Relaxed structures: InAlPSb

Biaxial strain was applied to InAlPSb in the (001) plane. Positive strain is tensile. Indices refer to the conventional cell of the ordered crystal (Pmm2). The atoms and the rest of the lattice relaxed, so that the only stress is the imposed one.

InAlPSb (Pmm2), relaxed in LDA (SIESTA):
{"group": "Pmm2", "cell": {"a": 4.186, "b": 4.245, "c": 5.962}, "sites": [["Al", "1a", 0, 0, 0.9744], ["In", "1d", 0.5, 0.5, 0.5266], ["P", "1c", 0.5, 0, 0.7689], ["Sb", "1b", 0, 0.5, 0.23]]}

InAlPSb (Pmm2), -1% biaxial strain in the (001) plane, relaxed in r2SCAN (VASP):
{"group": "Pmm2", "cell": {"a": 4.169, "b": 4.242, "c": 6.102}, "sites": [["Al", "1a", 0, 0, 0.9743], ["In", "1d", 0.5, 0.5, 0.527], ["P", "1c", 0.5, 0, 0.769], ["Sb", "1b", 0, 0.5, 0.2298]]}

InAlPSb (Pmm2), -1% biaxial strain in the (001) plane, relaxed in PBEsol (Quantum ESPRESSO):
{"group": "Pmm2", "cell": {"a": 4.157, "b": 4.223, "c": 6.064}, "sites": [["Al", "1a", 0, 0, 0.9742], ["In", "1d", 0.5, 0.5, 0.5274], ["P", "1c", 0.5, 0, 0.7683], ["Sb", "1b", 0, 0.5, 0.2301]]}

InAlPSb (Pmm2), -1% biaxial strain in the (001) plane, relaxed in PBEsol+D3(BJ) (VASP):
{"group": "Pmm2", "cell": {"a": 4.123, "b": 4.19, "c": 6.01}, "sites": [["Al", "1a", 0, 0, 0.9733], ["In", "1d", 0.5, 0.5, 0.5279], ["P", "1c", 0.5, 0, 0.7684], ["Sb", "1b", 0, 0.5, 0.2303]]}

InAlPSb (Pmm2), -1% biaxial strain in the (001) plane, relaxed in LDA (SIESTA):
{"group": "Pmm2", "cell": {"a": 4.144, "b": 4.203, "c": 6.026}, "sites": [["Al", "1a", 0, 0, 0.9746], ["In", "1d", 0.5, 0.5, 0.5264], ["P", "1c", 0.5, 0, 0.7686], ["Sb", "1b", 0, 0.5, 0.2304]]}

InAlPSb (Pmm2), -2% biaxial strain in the (001) plane, relaxed in r2SCAN (VASP):
{"group": "Pmm2", "cell": {"a": 4.127, "b": 4.2, "c": 6.161}, "sites": [["Al", "1a", 0, 0, 0.9744], ["In", "1d", 0.5, 0.5, 0.5268], ["P", "1c", 0.5, 0, 0.7688], ["Sb", "1b", 0, 0.5, 0.23]]}

InAlPSb (Pmm2), -2% biaxial strain in the (001) plane, relaxed in PBEsol (Quantum ESPRESSO):
{"group": "Pmm2", "cell": {"a": 4.115, "b": 4.18, "c": 6.127}, "sites": [["Al", "1a", 0, 0, 0.9744], ["In", "1d", 0.5, 0.5, 0.5271], ["P", "1c", 0.5, 0, 0.7681], ["Sb", "1b", 0, 0.5, 0.2304]]}

InAlPSb (Pmm2), -2% biaxial strain in the (001) plane, relaxed in PBEsol+D3(BJ) (VASP):
{"group": "Pmm2", "cell": {"a": 4.081, "b": 4.148, "c": 6.076}, "sites": [["Al", "1a", 0, 0, 0.9736], ["In", "1d", 0.5, 0.5, 0.5276], ["P", "1c", 0.5, 0, 0.7682], ["Sb", "1b", 0, 0.5, 0.2306]]}

InAlPSb (Pmm2), -2% biaxial strain in the (001) plane, relaxed in LDA (SIESTA):
{"group": "Pmm2", "cell": {"a": 4.102, "b": 4.16, "c": 6.09}, "sites": [["Al", "1a", 0, 0, 0.9748], ["In", "1d", 0.5, 0.5, 0.5262], ["P", "1c", 0.5, 0, 0.7684], ["Sb", "1b", 0, 0.5, 0.2306]]}

InAlPSb (Pmm2), -3% biaxial strain in the (001) plane, relaxed in r2SCAN (VASP):
{"group": "Pmm2", "cell": {"a": 4.085, "b": 4.157, "c": 6.22}, "sites": [["Al", "1a", 0, 0, 0.9745], ["In", "1d", 0.5, 0.5, 0.5267], ["P", "1c", 0.5, 0, 0.7686], ["Sb", "1b", 0, 0.5, 0.2302]]}

InAlPSb (Pmm2), -3% biaxial strain in the (001) plane, relaxed in PBEsol (Quantum ESPRESSO):
{"group": "Pmm2", "cell": {"a": 4.073, "b": 4.137, "c": 6.189}, "sites": [["Al", "1a", 0, 0, 0.9746], ["In", "1d", 0.5, 0.5, 0.5269], ["P", "1c", 0.5, 0, 0.7679], ["Sb", "1b", 0, 0.5, 0.2306]]}

InAlPSb (Pmm2), -3% biaxial strain in the (001) plane, relaxed in PBEsol+D3(BJ) (VASP):
{"group": "Pmm2", "cell": {"a": 4.039, "b": 4.105, "c": 6.141}, "sites": [["Al", "1a", 0, 0, 0.9738], ["In", "1d", 0.5, 0.5, 0.5274], ["P", "1c", 0.5, 0, 0.7679], ["Sb", "1b", 0, 0.5, 0.2309]]}

InAlPSb (Pmm2), -3% biaxial strain in the (001) plane, relaxed in LDA (SIESTA):
{"group": "Pmm2", "cell": {"a": 4.061, "b": 4.118, "c": 6.152}, "sites": [["Al", "1a", 0, 0, 0.9749], ["In", "1d", 0.5, 0.5, 0.526], ["P", "1c", 0.5, 0, 0.7681], ["Sb", "1b", 0, 0.5, 0.2309]]}

InAlPSb (Pmm2), -3% biaxial strain in the (001) plane, other dimensions held, relaxed in r2SCAN (VASP):
{"group": "Pmm2", "cell": {"a": 4.085, "b": 4.157, "c": 6.041}, "sites": [["Al", "1a", 0, 0, 0.9737], ["In", "1d", 0.5, 0.5, 0.5277], ["P", "1c", 0.5, 0, 0.7691], ["Sb", "1b", 0, 0.5, 0.2295]]}

InAlPSb (Pmm2), -3% biaxial strain in the (001) plane, other dimensions held, relaxed in PBEsol (Quantum ESPRESSO):
{"group": "Pmm2", "cell": {"a": 4.073, "b": 4.137, "c": 6.0}, "sites": [["Al", "1a", 0, 0, 0.9736], ["In", "1d", 0.5, 0.5, 0.528], ["P", "1c", 0.5, 0, 0.7686], ["Sb", "1b", 0, 0.5, 0.2298]]}

InAlPSb (Pmm2), -3% biaxial strain in the (001) plane, other dimensions held, relaxed in PBEsol+D3(BJ) (VASP):
{"group": "Pmm2", "cell": {"a": 4.039, "b": 4.105, "c": 5.943}, "sites": [["Al", "1a", 0, 0, 0.9727], ["In", "1d", 0.5, 0.5, 0.5286], ["P", "1c", 0.5, 0, 0.7687], ["Sb", "1b", 0, 0.5, 0.23]]}

InAlPSb (Pmm2), -3% biaxial strain in the (001) plane, other dimensions held, relaxed in LDA (SIESTA):
{"group": "Pmm2", "cell": {"a": 4.061, "b": 4.118, "c": 5.962}, "sites": [["Al", "1a", 0, 0, 0.9739], ["In", "1d", 0.5, 0.5, 0.5272], ["P", "1c", 0.5, 0, 0.7689], ["Sb", "1b", 0, 0.5, 0.23]]}
